Relaxed structures: InGaSeTe

Sheets with different numbers of (0001) layers were taken from layered InGaSeTe, stacked as in the bulk. Indices refer to the conventional cell of the ordered crystal (R3m). Each sheet stands free in vacuum, and its atoms and in-plane lattice relaxed.

InGaSeTe (R3m), relaxed in PBE+D3(BJ) (GPAW):
{"group": "R3m", "cell": {"a": 4.042, "c": 24.757}, "sites": [["Ga", "3a", 0, 0, 0.8864], ["In", "3a", 0, 0, 0.992], ["Se", "3a", 0, 0, 0.1766], ["Te", "3a", 0, 0, 0.3873]]}

A sheet of InGaSeTe (R3m), 2 layers, relaxed in PBE+D3(BJ) (GPAW):
8
Lattice="4.0348 0 0 -2.0174 3.4942 0 0 0 26.4956" pbc="T T F"
Se 0 0 6.477
Ga 2.017 1.165 7.552
In 2.017 1.165 10.166
Te 0 0 11.709
Se 2.017 1.165 14.779
Ga 0 2.329 15.857
In 0 2.329 18.47
Te 2.017 1.165 20.013
